Computed properties of CsHg2P (I41/amd)

CsHg2P was modelled from CsAu2P (I41/amd) by replacing Au by Hg.

VASP relaxed the cell in r2SCAN, with PBE PAW potentials (P, Cs_sv, Hg), a 500 eV cutoff, Gaussian smearing of 0.1 eV. That geometry also served for the hybrid HSE06 (VASP). A copy was also relaxed with PBEsol (VASP) and the machine-learned potential MACE-MPA-0.

Computing times, on virtual CPUs of a shared Intel Xeon server
Method | k-points | One run
r2SCAN (VASP) | 7×7×7 | not given
r2SCAN (GPAW) | 7×7×7 | 9.1 min on 8 CPUs
PBEsol (VASP) | 7×7×7 | not given
rSCAN (VASP) | 7×7×7 | not given
HSE06 (VASP) | 6×6×6 | not given
MACE-MPA-0 | n/a | under 1 s on 1 CPU
One run is the wall time to compute the 8-atom cell from scratch, at fixed geometry with those k-points, plus any analysis of its bands, orbitals and charges, which differs between methods. HSE06 (VASP) takes its exact exchange from every second k-point along each axis.

The cell's proportions changed by 33% as it relaxed. A machine-learned potential finds that this structure, once disturbed, distorts and gains at least 253 meV per atom. The formation energy's elemental references include orthorhombic P. HSE06 tends to make a metal's bands too wide and its moments too large, so a GGA is often nearer to measurement. The density of states is a broadened average over interpolated bands, and can be 20% or more from the value at the Fermi level itself.

The crystal is tetragonal (I41/amd). Its primitive cell in POSCAR format:
CsHg2P
1.0
-4.975 4.975 3.6805
4.975 -4.975 3.6805
4.975 4.975 -3.6805
P Cs Hg
2 2 4
Direct
0 0 0
0.75 0.25 0.5
0.25 0.75 0.5
0.5 0.5 0
0.875 0.125 0.75
0.875 0.625 0.75
0.375 0.125 0.25
0.875 0.125 0.25

Formation energy (eV/atom): r2SCAN gives 0.075, PBEsol gives 0.091, MACE-MPA-0 gives 0.056
Volume per atom (Å³): r2SCAN gives 45.55, PBEsol gives 43.30, MACE-MPA-0 gives 47.42
Density of states at E_F (states/eV per atom): r2SCAN gives 0.57, HSE06 gives 0.43, PBEsol gives 0.69

It has no band gap in r2SCAN, and the states at the Fermi level are mainly Hg s, Hg p and P p. It has none in HSE06 either.

At 0 K, MACE-MPA-0 finds it unstable, with imaginary vibration at the zone centre (down to 129i cm⁻¹). In r2SCAN it is unstable against its elements.